Relaxed structures: ZrVS2Se2

A uniaxial stress strained ZrVS2Se2 along [001]. Positive strain is tensile. Indices refer to the conventional cell of the ordered crystal (Pm). The atoms and the rest of the lattice relaxed, so that the only stress is the imposed one.

ZrVS2Se2 (Pm), -1% uniaxial strain along [001], spin-polarized, relaxed in PBE+D3(BJ) (GPAW):
{"group": "Pm", "cell": {"a": 5.776, "b": 3.482, "c": 5.97, "beta": 90.19}, "sites": [["S", "1a", 0.751, 0, 0.3547], ["S", "1b", 0.7335, 0.5, 0.8154], ["Se", "1a", 0.2675, 0, 0.6533], ["Se", "1b", 0.2775, 0.5, 0.1792], ["V", "1b", 0.9904, 0.5, 0.4978], ["Zr", "1a", 0.9801, 0, 0.9995]]}

ZrVS2Se2 (Pm), +1% uniaxial strain along [001], spin-polarized, relaxed in PBE+D3(BJ) (GPAW):
{"group": "Pm", "cell": {"a": 5.745, "b": 3.47, "c": 6.091, "beta": 90.25}, "sites": [["S", "1a", 0.7517, 0, 0.6451], ["S", "1b", 0.7348, 0.5, 0.1851], ["Se", "1a", 0.2666, 0, 0.3468], ["Se", "1b", 0.2768, 0.5, 0.821], ["V", "1b", 0.9911, 0.5, 0.5023], ["Zr", "1a", 0.979, 0, 0.9996]]}

ZrVS2Se2 (Pm), +2% uniaxial strain along [001], spin-polarized, relaxed in PBE+D3(BJ) (GPAW):
{"group": "Pm", "cell": {"a": 5.728, "b": 3.465, "c": 6.151, "beta": 90.45}, "sites": [["S", "1a", 0.7521, 0, 0.6449], ["S", "1b", 0.7354, 0.5, 0.1853], ["Se", "1a", 0.2662, 0, 0.3468], ["Se", "1b", 0.2764, 0.5, 0.8211], ["V", "1b", 0.9915, 0.5, 0.5026], ["Zr", "1a", 0.9784, 0, 0.9993]]}

ZrVS2Se2 (Pm), +2% uniaxial strain along [001], other dimensions held, spin-polarized, relaxed in PBE+D3(BJ) (GPAW):
{"group": "Pm", "cell": {"a": 5.761, "b": 3.476, "c": 6.151, "beta": 90.03}, "sites": [["S", "1a", 0.7537, 0, 0.6463], ["S", "1b", 0.7371, 0.5, 0.1865], ["Se", "1a", 0.2647, 0, 0.3455], ["Se", "1b", 0.2747, 0.5, 0.8197], ["V", "1b", 0.9913, 0.5, 0.5026], ["Zr", "1a", 0.9785, 0, 0.9994]]}
